Relaxed structures: Ag5Ge2

Biaxial strain was applied to Ag5Ge2 in the (10-10) plane. Positive strain is tensile. The atoms and the rest of the lattice relaxed, so that the only stress is the imposed one.

Ag5Ge2 (R-3m), unstable to distortion according to a learned potential, relaxed in SCAN (VASP):
{"group": "R-3m", "cell": {"a": 4.468, "c": 21.861}, "sites": [["Ag", "3a", 0, 0, 0], ["Ag", "6c", 0, 0, 0.1298], ["Ag", "6c", 0, 0, 0.3864], ["Ge", "6c", 0, 0, 0.2498]]}

Ag5Ge2 (R-3m), -1% biaxial strain in the (10-10) plane, relaxed in PBEsol (VASP):
{"group": "C2/m", "cell": {"a": 7.849, "b": 4.417, "c": 7.675, "beta": 111.09}, "sites": [["Ag", "2a", 0, 0, 0], ["Ag", "4i", 0.1162, 0.5, 0.8412], ["Ag", "4i", 0.1259, 0, 0.3904], ["Ge", "4i", 0.2448, 0.5, 0.2462]]}

Ag5Ge2 (R-3m), -0.5% biaxial strain in the (10-10) plane, relaxed in PBEsol (VASP):
{"group": "C2/m", "cell": {"a": 7.786, "b": 4.439, "c": 7.675, "beta": 110.31}, "sites": [["Ag", "2a", 0, 0, 0], ["Ag", "4i", 0.1152, 0.5, 0.842], ["Ag", "4i", 0.1279, 0, 0.39], ["Ge", "4i", 0.2473, 0.5, 0.2473]]}

Ag5Ge2 (R-3m), +0.5% biaxial strain in the (10-10) plane, relaxed in PBEsol (VASP):
{"group": "C2/m", "cell": {"a": 7.674, "b": 4.484, "c": 7.686, "beta": 108.93}, "sites": [["Ag", "2a", 0, 0, 0], ["Ag", "4i", 0.1135, 0.5, 0.8438], ["Ag", "4i", 0.1317, 0, 0.3895], ["Ge", "4i", 0.2486, 0, 0.7509]]}

Ag5Ge2 (R-3m), +1% biaxial strain in the (10-10) plane, relaxed in PBEsol (VASP):
{"group": "C2/m", "cell": {"a": 7.625, "b": 4.506, "c": 7.695, "beta": 108.3}, "sites": [["Ag", "2a", 0, 0, 0], ["Ag", "4i", 0.1128, 0.5, 0.8448], ["Ag", "4i", 0.1333, 0, 0.3893], ["Ge", "4i", 0.2469, 0, 0.7501]]}

Ag5Ge2 (R-3m), +1% biaxial strain in the (10-10) plane, relaxed in SCAN (VASP):
{"group": "C2/m", "cell": {"a": 7.647, "b": 4.513, "c": 7.745, "beta": 108.21}, "sites": [["Ag", "2a", 0, 0, 0], ["Ag", "4i", 0.1132, 0.5, 0.8434], ["Ag", "4i", 0.132, 0, 0.3887], ["Ge", "4i", 0.2471, 0, 0.747]]}

Ag5Ge2 (R-3m), +1% biaxial strain in the (10-10) plane, other dimensions held, relaxed in PBEsol (VASP):
{"group": "C2/m", "cell": {"a": 7.728, "b": 4.506, "c": 7.748, "beta": 109.42}, "sites": [["Ag", "2a", 0, 0, 0], ["Ag", "4i", 0.1139, 0.5, 0.8458], ["Ag", "4i", 0.132, 0, 0.3886], ["Ge", "4i", 0.248, 0, 0.7501]]}
